Relaxed structures: HfTaTe4

In HfTaTe4, one Hf atom in 4 was replaced by Ti, Zr or Bi. All runs used one cell of 24 atoms, in which the atoms and the lattice relaxed.

HfTaTe4 (P-3m1), relaxed in r2SCAN+D3(BJ) (VASP):
{"group": "P-3m1", "cell": {"a": 3.829, "c": 13.575}, "sites": [["Hf", "1b", 0, 0, 0.5], ["Ta", "1a", 0, 0, 0], ["Te", "2d", "1/3", "2/3", 0.1282], ["Te", "2d", "1/3", "2/3", 0.6327]]}

HfTaTe4 (P-3m1), relaxed in PBE+D3(BJ) (VASP):
{"group": "P-3m1", "cell": {"a": 3.746, "c": 13.22}, "sites": [["Hf", "1b", 0, 0, 0.5], ["Ta", "1a", 0, 0, 0], ["Te", "2d", "1/3", "2/3", 0.3596], ["Te", "2d", "1/3", "2/3", 0.8649]]}

HfTaTe4 (P-3m1), relaxed in rev-vdW-DF2 (CP2K):
{"group": "P-3m1", "cell": {"a": 3.851, "c": 13.737}, "sites": [["Hf", "1b", 0, 0, 0.5], ["Ta", "1a", 0, 0, 0], ["Te", "2d", "1/3", "2/3", 0.128], ["Te", "2d", "1/3", "2/3", 0.6328]]}

Ti substituting for Hf in HfTaTe4 (P-3m1), 1 in 4, relaxed in r2SCAN+D3(BJ) (VASP):
{"group": "P-3m1", "cell": {"a": 7.604, "c": 13.575}, "sites": [["Hf", "3f", 0, 0.5, 0.5], ["Ta", "1a", 0, 0, 0], ["Ta", "3e", 0, 0.5, 0], ["Te", "2d", "1/3", "2/3", 0.1294], ["Te", "2d", "1/3", "2/3", 0.6338], ["Te", "6i", 0.1631, 0.3262, 0.3693], ["Te", "6i", 0.1666, 0.3332, 0.871], ["Ti", "1b", 0, 0, 0.5]]}

Ti substituting for Hf in HfTaTe4 (P-3m1), 1 in 4, relaxed in PBE+D3(BJ) (VASP):
{"group": "P-3m1", "cell": {"a": 7.454, "c": 13.166}, "sites": [["Hf", "3f", 0, 0.5, 0.5], ["Ta", "1a", 0, 0, 0], ["Ta", "3e", 0, 0.5, 0], ["Te", "2d", "1/3", "2/3", 0.1367], ["Te", "2d", "1/3", "2/3", 0.6415], ["Te", "6i", 0.1629, 0.3257, 0.3619], ["Te", "6i", 0.1666, 0.3331, 0.8639], ["Ti", "1b", 0, 0, 0.5]]}

Zr substituting for Hf in HfTaTe4 (P-3m1), 1 in 4, relaxed in r2SCAN+D3(BJ) (VASP):
{"group": "P-3m1", "cell": {"a": 7.654, "c": 13.578}, "sites": [["Hf", "3f", 0, 0.5, 0.5], ["Ta", "1a", 0, 0, 0], ["Ta", "3e", 0, 0.5, 0], ["Te", "2d", "1/3", "2/3", 0.1282], ["Te", "2d", "1/3", "2/3", 0.6328], ["Te", "6i", 0.1667, 0.3333, 0.8717], ["Te", "6i", 0.1679, 0.3359, 0.3663], ["Zr", "1b", 0, 0, 0.5]]}

Zr substituting for Hf in HfTaTe4 (P-3m1), 1 in 4, relaxed in PBE+D3(BJ) (VASP):
{"group": "P-3m1", "cell": {"a": 7.491, "c": 13.205}, "sites": [["Hf", "3f", 0, 0.5, 0.5], ["Ta", "1a", 0, 0, 0], ["Ta", "3e", 0, 0.5, 0], ["Te", "2d", "1/3", "2/3", 0.1352], ["Te", "2d", "1/3", "2/3", 0.6405], ["Te", "6i", 0.1666, 0.3333, 0.8647], ["Te", "6i", 0.1676, 0.3351, 0.3587], ["Zr", "1b", 0, 0, 0.5]]}

Bi substituting for Hf in HfTaTe4 (P-3m1), 1 in 4, relaxed in r2SCAN+D3(BJ) (VASP):
{"group": "P-3m1", "cell": {"a": 7.777, "c": 13.551}, "sites": [["Bi", "1b", 0, 0, 0.5], ["Hf", "3f", 0, 0.5, 0.5], ["Ta", "1a", 0, 0, 0], ["Ta", "3e", 0, 0.5, 0], ["Te", "2d", "1/3", "2/3", 0.1266], ["Te", "2d", "1/3", "2/3", 0.6316], ["Te", "6i", 0.1667, 0.3334, 0.8731], ["Te", "6i", 0.176, 0.352, 0.3639]]}

Bi substituting for Hf in HfTaTe4 (P-3m1), 1 in 4, relaxed in PBE+D3(BJ) (VASP):
{"group": "P-3m1", "cell": {"a": 7.654, "c": 13.138}, "sites": [["Bi", "1b", 0, 0, 0.5], ["Hf", "3f", 0, 0.5, 0.5], ["Ta", "1a", 0, 0, 0], ["Ta", "3e", 0, 0.5, 0], ["Te", "2d", "1/3", "2/3", 0.1331], ["Te", "2d", "1/3", "2/3", 0.6387], ["Te", "6i", 0.1667, 0.3335, 0.8666], ["Te", "6i", 0.1761, 0.3521, 0.3564]]}

Bi substituting for Hf in HfTaTe4 (P-3m1), 1 in 4, relaxed in rev-vdW-DF2 (CP2K):
{"group": "P-3m1", "cell": {"a": 7.848, "c": 13.685}, "sites": [["Bi", "1b", 0, 0, 0.5], ["Hf", "3f", 0, 0.5, 0.5], ["Ta", "1a", 0, 0, 0], ["Ta", "3e", 0, 0.5, 0], ["Te", "2d", "1/3", "2/3", 0.1261], ["Te", "2d", "1/3", "2/3", 0.6317], ["Te", "6i", 0.1667, 0.3334, 0.8736], ["Te", "6i", 0.1768, 0.3537, 0.3639]]}
